Trigonal NaLiGe2Cl6 from first principles

This crystal was derived from NaLiSn2Cl6 (R3) by replacing Sn by Ge.

We optimised the atoms and lattice with plane-wave PBEsol in VASP, keeping the symmetry. We then ran the hybrid HSE06 (VASP) on the result. For comparison we relaxed it with the machine-learned potential MACE-MPA-0 and r2SCAN (GPAW).

Computing times, on virtual CPUs of a shared AMD EPYC server
Method | k-points | One run
PBEsol (VASP) | 4×4×4 | not given
r2SCAN (GPAW) | 4×4×4 | 5 min on 8 CPUs
DD-RSH-CAM (VASP) | 3×3×3 | not given
HSE06 (VASP) | 3×3×3 | not given
MACE-MPA-0 | n/a | under 1 s on 1 CPU
One run is the wall time to compute the 10-atom cell from scratch, at fixed geometry with those k-points, plus any analysis of its bands, orbitals and charges, which differs between methods. One run of DD-RSH-CAM (VASP) leaves out the run for its permittivity. Semilocal runs correct the energies, forces and stresses of HSE06 (VASP) for a coarse k-mesh, and a single run's time leaves them out.

The HSE06 k-mesh is coarse, which can put its gap about 0.05 eV off.

Trigonal, R3 (No. 146, hexagonal axes), with a = 6.825 Å, c = 18.793 Å
Li 3a (0, 0, 0.5026)
Na 3a (0, 0, 0.9998)
Cl 9b (0.0423, 0.3126, 0.1065), 9b (0.0454, 0.6539, 0.2686)
Ge 3a (0, 0, 0.1798), 3a (0, 0, 0.6785)

Na has 6 Cl at 2.70 to 2.83 Å; Li has 6 Cl at 2.53 to 2.68 Å; Ge has 3 Cl at 2.40 to 2.43 Å.

At 0 K, PBEsol finds no imaginary vibration at the zone centre.

Property | Method and value
Band gap (eV) | PBEsol gives 3.08, HSE06 gives 4.08, r2SCAN gives 4.18
Formation energy (eV/atom) | PBEsol gives −1.231, MACE-MPA-0 gives −1.327
Volume per atom (Å³) | PBEsol gives 25.27, MACE-MPA-0 gives 28.70, r2SCAN gives 27.37
Mean static permittivity | PBEsol gives 8.8
Bulk modulus (GPa) | PBEsol gives 9, MACE-MPA-0 gives 7, r2SCAN gives 9
Harmonic-mean electron mass (m_e) | PBEsol gives 0.908, HSE06 gives 0.877
Harmonic-mean hole mass (m_e) | PBEsol gives 0.87, HSE06 gives 0.83
Long-wavelength refractive index | PBEsol gives 1.89

In PBEsol the gap is nearly direct; the valence edge is mainly Cl p and Ge s; the conduction edge is mainly Ge p. In GPAW, PBEsol gives a harmonic-mean hole mass of 0.76 m_e.